Computed properties of LiAsCr4O8 (Imm2)

This crystal was derived from LiBiCr4O8 (F-43m; itself made from MgCr2O4 by substitution) by replacing Bi by As.

Method
Structure relaxed by PBEsol in the program Quantum ESPRESSO. Also run on that structure: the hybrid HSE06 (VASP), r2SCAN (VASP) and PBE (VASP).

Computing times, on virtual CPUs of a shared server
Method | k-points | One run
PBEsol (Quantum ESPRESSO) | 5×5×5 | 4.3 min on 16 CPUs
PBE (VASP) | 5×5×5 | not given
r2SCAN (VASP) | 5×5×5 | not given
HSE06 (VASP) | 3×3×3 | not given
One run is the wall time to compute the 14-atom cell from scratch, at fixed geometry with those k-points, plus any analysis of its bands, orbitals and charges, which differs between methods.

To within 0.02 Å, the relaxed crystal has the higher symmetry I-4m2. In a test of crystals so near a higher symmetry, about one in twenty had stopped over 1 meV per atom short of its minimum. The HSE06 k-mesh misses a band edge, which was reached by a step of 0.31 eV along the PBEsol bands. Bulk LiAsCr4O8 was computed with one antiparallel order, which can lower its symmetry. At its relaxed geometry under PBEsol, the parallel order ends about 85 meV per magnetic atom higher, and no other order was tried.

Properties
Property | Method and value
Band gap (eV) | PBEsol gives 0.79, HSE06 gives 2.56, r2SCAN gives 1.46, PBE gives 0.88
Formation energy (eV/atom) | PBEsol gives −1.844
Volume per atom (Å³) | PBEsol gives 10.35
Harmonic-mean electron mass (m_e) | PBEsol gives 0.865, r2SCAN gives 0.837, PBE gives 0.904

In PBEsol the gap is indirect; the valence edge is mainly Cr d and O p; the conduction edge is mainly Cr d and As p.

Stability
The machine-learned potential SevenNet-0 relaxes the crystal into a higher symmetry, or very nearly so.

Structure
data_LiAsCr4O8
_symmetry_space_group_name_H-M 'Imm2'
_symmetry_Int_Tables_number 44
_cell_length_a 5.954
_cell_length_b 5.957
_cell_length_c 8.169
_cell_angle_alpha 90
_cell_angle_beta 90
_cell_angle_gamma 90
loop_
_atom_site_label
_atom_site_fract_x
_atom_site_fract_y
_atom_site_fract_z
Li1 0 0.5 0.2501
O1 0.2206 0 0.6183
O2 0.2818 0 0.1345
O3 0 0.282 0.8655
O4 0 0.2206 0.3817
Cr1 0.2423 0 0.38
Cr2 0 0.2423 0.62
As1 0 0 0.9998

Li has 4 O at 1.98 Å; Cr has 6 O at 1.95 to 2.02 Å; As has 4 O at 2.01 Å.